Relaxed structures from a DFT study of interstitial Si in Sb2Te3 (R-3m)

They can include metastable forms and reference structures, such as a clean host or a free molecule. Learned potentials proposed many of the starting structures, and made any amorphous part.

A periodic cell (Sb20SiTe30, charge +1, net moment 1 μB), relaxed in DD-RSH-CAM:
51
Lattice="10.7161 -3.7122 0 -4.2864 2.4748 -10.3073 0 14.8487 0" pbc="T T T"
Te 4.25 9.889 -10.284
Te -4.272 9.997 -10.302
Sb 2.209 1.224 -8.467
Sb 6.436 1.132 -8.386
Sb -0.008 4.871 -8.433
Sb 4.256 4.965 -8.395
Sb 2.1 8.619 -8.385
Sb 6.295 8.671 -8.376
Sb 4.162 12.403 -8.428
Sb -2.212 8.524 -8.338
Sb -2.408 15.951 -8.182
Sb -0.189 12.26 -8.149
Te 2.19 3.735 -6.758
Te 4.302 0.052 -6.69
Te -2.177 3.65 -6.672
Te 6.392 3.668 -6.697
Te -0.047 7.344 -6.696
Te 4.217 7.448 -6.639
Te -2.24 10.921 -6.632
Te 2.045 11.135 -6.641
Te 6.147 11.201 -6.59
Si -1.203 14.173 -6.482
Te 0.849 0.582 -5.909
Te 8.715 9.903 -3.985
Te 4.276 9.812 -3.768
Te 6.389 -1.272 -3.703
Te 4.268 2.403 -3.735
Te 8.551 2.492 -3.664
Te 2.119 6.18 -3.689
Te 6.446 6.202 -3.715
Te 0.004 9.862 -3.719
Te 2.255 13.489 -3.66
Te -0.005 2.681 -3.609
Sb 8.549 -2.429 -2.042
Sb 2.158 1.232 -1.979
Sb 6.345 1.198 -1.995
Sb 4.255 4.939 -2.033
Sb 8.544 4.955 -1.999
Sb 6.276 8.618 -2.027
Sb 2.095 8.66 -2.025
Sb 0.104 12.325 -2.019
Sb -0.072 5.046 -1.95
Sb 4.274 12.287 -1.949
Te 8.591 0.02 -0.054
Te 2.175 3.678 -0.104
Te 4.33 7.399 -0.128
Te 2.071 11.127 -0.083
Te 4.226 -0.073 -0.05
Te 6.403 3.691 -0.032
Te 6.395 11.123 -0.036
Te 10.671 11.099 -0.029

A periodic cell (Sb20SiTe30, charge +1, atomic moments summing to 0.6 μB), relaxed in r2SCAN+rVV10:
51
Lattice="10.7161 -3.7122 0 -4.2864 2.4748 -10.3073 0 14.8487 0" pbc="T T T"
Te 4.25 9.892 -10.276
Sb 2.224 1.205 -8.464
Sb 4.153 12.397 -8.451
Sb 6.467 1.121 -8.406
Sb -0.017 4.875 -8.446
Sb 4.257 4.972 -8.407
Sb 2.089 8.633 -8.391
Sb 6.261 8.67 -8.419
Sb -2.227 8.515 -8.305
Sb -0.207 12.288 -8.06
Sb -2.392 15.92 -8.12
Te 2.205 3.764 -6.771
Te 4.341 0.053 -6.722
Te -2.178 3.651 -6.653
Te 6.385 3.658 -6.681
Te -0.04 7.331 -6.691
Te 4.206 7.446 -6.657
Te -2.252 10.888 -6.621
Te 2.042 11.146 -6.612
Te 6.12 11.199 -6.601
Si -1.163 14.204 -6.408
Te 0.898 0.598 -5.895
Te 8.721 9.91 -4.015
Te 4.261 9.804 -3.759
Te 6.394 -1.267 -3.705
Te 4.267 2.406 -3.747
Te 8.536 2.502 -3.68
Te 2.124 6.188 -3.705
Te 6.425 6.186 -3.725
Te 0.015 9.859 -3.732
Te -0.015 2.701 -3.62
Te 2.282 13.464 -3.641
Sb 8.554 -2.433 -2.043
Sb 2.172 1.247 -1.963
Sb 6.322 1.181 -1.986
Sb 4.228 4.933 -2.039
Sb 8.542 4.957 -2.021
Sb -0.091 5.06 -1.974
Sb 6.237 8.599 -2.024
Sb 2.069 8.652 -2.023
Sb 0.13 12.32 -2.013
Sb 4.304 12.28 -1.939
Te 4.227 -0.07 -0.07
Te 8.592 0.023 -0.07
Te 2.178 3.682 -0.115
Te 4.314 7.401 -0.148
Te 2.082 11.129 -0.091
Te 6.403 3.698 -0.026
Te 0.013 7.52 -0.006
Te 6.412 11.126 -0.036
Te 10.668 11.102 -0.032
